Relaxed structures: AuSn

In AuSn, one Au atom in 16 was replaced by As or Mo. All runs used one cell of 32 atoms, in which the atoms and the lattice relaxed.

As substituting for Au in AuSn (P63/mmc), 1 in 16, relaxed in r2SCAN:
{"group": "P-3m1", "cell": {"a": 8.733, "c": 11.223}, "sites": [["As", "1a", 0, 0, 0], ["Au", "1b", 0, 0, 0.5], ["Au", "2c", 0, 0, 0.2479], ["Au", "3e", 0, 0.5, 0], ["Au", "3f", 0, 0.5, 0.5], ["Au", "6i", 0.0007, 0.5004, 0.749], ["Sn", "2d", "1/3", "2/3", 0.3745], ["Sn", "2d", "1/3", "2/3", 0.8735], ["Sn", "6i", 0.1661, 0.3321, 0.6241], ["Sn", "6i", 0.1697, 0.3395, 0.1272]]}

As substituting for Au in AuSn (P63/mmc), 1 in 16, relaxed in PBEsol:
{"group": "P-3m1", "cell": {"a": 8.697, "c": 11.095}, "sites": [["As", "1a", 0, 0, 0], ["Au", "1b", 0, 0, 0.5], ["Au", "2c", 0, 0, 0.2478], ["Au", "3e", 0, 0.5, 0], ["Au", "3f", 0, 0.5, 0.5], ["Au", "6i", 0.0007, 0.5004, 0.7492], ["Sn", "2d", "1/3", "2/3", 0.3748], ["Sn", "2d", "1/3", "2/3", 0.8739], ["Sn", "6i", 0.1662, 0.3323, 0.6244], ["Sn", "6i", 0.1696, 0.3391, 0.1271]]}

As substituting for Au in AuSn (P63/mmc), 1 in 16, relaxed in HSE06:
{"group": "P-3m1", "cell": {"a": 8.752, "c": 11.171}, "sites": [["As", "1a", 0, 0, 0], ["Au", "1b", 0, 0, 0.5], ["Au", "2c", 0, 0, 0.2481], ["Au", "3e", 0, 0.5, 0], ["Au", "3f", 0, 0.5, 0.5], ["Au", "6i", 0.0001, 0.5001, 0.7491], ["Sn", "2d", "1/3", "2/3", 0.3744], ["Sn", "2d", "1/3", "2/3", 0.873], ["Sn", "6i", 0.1662, 0.3324, 0.6243], ["Sn", "6i", 0.1695, 0.3389, 0.1262]]}

As substituting for Au in AuSn (P63/mmc), 1 in 16, relaxed in HISS:
{"group": "P-3m1", "cell": {"a": 8.714, "c": 11.142}, "sites": [["As", "1a", 0, 0, 0], ["Au", "1b", 0, 0, 0.5], ["Au", "2c", 0, 0, 0.2482], ["Au", "3e", 0, 0.5, 0], ["Au", "3f", 0, 0.5, 0.5], ["Au", "6i", 0, 0.5, 0.2509], ["Sn", "2d", "1/3", "2/3", 0.3742], ["Sn", "2d", "1/3", "2/3", 0.8725], ["Sn", "6i", 0.1662, 0.3325, 0.6242], ["Sn", "6i", 0.1695, 0.3389, 0.126]]}

Mo substituting for Au in AuSn (P63/mmc), 1 in 16, relaxed in r2SCAN:
{"group": "P-3m1", "cell": {"a": 8.653, "c": 11.258}, "sites": [["Au", "1b", 0, 0, 0.5], ["Au", "2c", 0, 0, 0.2538], ["Au", "3e", 0, 0.5, 0], ["Au", "3f", 0, 0.5, 0.5], ["Au", "6i", 0.0057, 0.5029, 0.2471], ["Mo", "1a", 0, 0, 0], ["Sn", "2d", "1/3", "2/3", 0.3766], ["Sn", "2d", "1/3", "2/3", 0.8727], ["Sn", "6i", 0.161, 0.322, 0.1209], ["Sn", "6i", 0.1688, 0.3376, 0.6265]]}

Mo substituting for Au in AuSn (P63/mmc), 1 in 16, relaxed in PBEsol:
{"group": "P-3m1", "cell": {"a": 8.616, "c": 11.138}, "sites": [["Au", "1b", 0, 0, 0.5], ["Au", "2c", 0, 0, 0.253], ["Au", "3e", 0, 0.5, 0], ["Au", "3f", 0, 0.5, 0.5], ["Au", "6i", 0.0062, 0.5031, 0.2475], ["Mo", "1a", 0, 0, 0], ["Sn", "2d", "1/3", "2/3", 0.3764], ["Sn", "2d", "1/3", "2/3", 0.8725], ["Sn", "6i", 0.1615, 0.3231, 0.1208], ["Sn", "6i", 0.1684, 0.3369, 0.6267]]}

Mo substituting for Au in AuSn (P63/mmc), 1 in 16, relaxed in HSE06:
{"group": "P-3m1", "cell": {"a": 8.647, "c": 11.251}, "sites": [["Au", "1b", 0, 0, 0.5], ["Au", "2c", 0, 0, 0.2564], ["Au", "3e", 0, 0.5, 0], ["Au", "3f", 0, 0.5, 0.5], ["Au", "6i", 0.0075, 0.5037, 0.2464], ["Mo", "1a", 0, 0, 0], ["Sn", "2d", "1/3", "2/3", 0.3785], ["Sn", "2d", "1/3", "2/3", 0.8715], ["Sn", "6i", 0.1593, 0.3185, 0.1203], ["Sn", "6i", 0.1696, 0.3393, 0.6271]]}

Mo substituting for Au in AuSn (P63/mmc), 1 in 16, relaxed in HISS:
{"group": "P-3m1", "cell": {"a": 8.605, "c": 11.227}, "sites": [["Au", "1b", 0, 0, 0.5], ["Au", "2c", 0, 0, 0.2572], ["Au", "3e", 0, 0.5, 0], ["Au", "3f", 0, 0.5, 0.5], ["Au", "6i", 0.0072, 0.5036, 0.2463], ["Mo", "1a", 0, 0, 0], ["Sn", "2d", "1/3", "2/3", 0.379], ["Sn", "2d", "1/3", "2/3", 0.8717], ["Sn", "6i", 0.1589, 0.3179, 0.1206], ["Sn", "6i", 0.1698, 0.3396, 0.627]]}
